Trigonal Cs2La2TeSe3 from first principles

Cs2La2TeSe3 was built from Cs2La2SSe3 (P3m1) by replacing S by Te.

Method
We optimised the atoms and lattice with plane-wave PBEsol in VASP, keeping the symmetry. For comparison we relaxed it with the hybrid HSE06 (VASP), the machine-learned potential SevenNet-l3i5 and r2SCAN (VASP).

Computing times, on virtual CPUs of a shared AMD EPYC server
Method | k-points | One run
PBEsol (VASP) | 6×6×2 | 1.9 min on 1 CPU
r2SCAN (VASP) | 6×6×2 | 3.5 min on 2 CPUs
B3LYP (VASP) | 4×4×1 | 2.3 min on 16 CPUs
HSE06 (VASP) | 4×4×1 | 1.8 min on 16 CPUs
SevenNet-l3i5 | n/a | under 1 s on 1 CPU
One run is the wall time to compute the 8-atom cell from scratch, at fixed geometry with those k-points, plus any analysis of its bands, orbitals and charges, which differs between methods. Semilocal runs correct the energies, forces and stresses of B3LYP (VASP) and HSE06 (VASP) for a coarse k-mesh, and a single run's time leaves them out.

Spin-orbit coupling is left out of the properties listed below, though the crystal holds Te. The HSE06 k-mesh is coarse, which can put its gap about 0.05 eV off.

Structure
The crystal is trigonal (P3m1). Its primitive cell in POSCAR format:
Cs2La2TeSe3
1.0
4.4827 0 0
-2.2414 3.8822 0
0 0 16.7339
Te Se Cs La
1 3 2 2
Direct
0.3333 0.6667 0.1445
0 0 0.3473
0 0 0.648
0.3333 0.6667 0.834
0 0 0.9848
0.3333 0.6667 0.4987
0.6667 0.3333 0.2558
0.6667 0.3333 0.7414

Properties
Band gap (eV): PBEsol gives 1.57, HSE06 gives 2.36, r2SCAN gives 2.04
Formation energy (eV/atom): PBEsol gives −1.703, HSE06 gives −1.938, SevenNet-l3i5 gives −1.743, r2SCAN gives −2.012
Volume per atom (Å³): PBEsol gives 36.40, HSE06 gives 37.89, SevenNet-l3i5 gives 38.70, r2SCAN gives 38.13
Bulk modulus (GPa): PBEsol gives 32, SevenNet-l3i5 gives 26, r2SCAN gives 31
Harmonic-mean electron mass (m_e): PBEsol gives 0.558, HSE06 gives 0.544, r2SCAN gives 0.607
Harmonic-mean hole mass (m_e): PBEsol gives 0.70, HSE06 gives 0.69, r2SCAN gives 0.78

In PBEsol the gap is indirect; the valence edge is mainly Te p; the conduction edge is mainly La d.

Stability
At 0 K, PBEsol finds no imaginary vibration at the zone centre.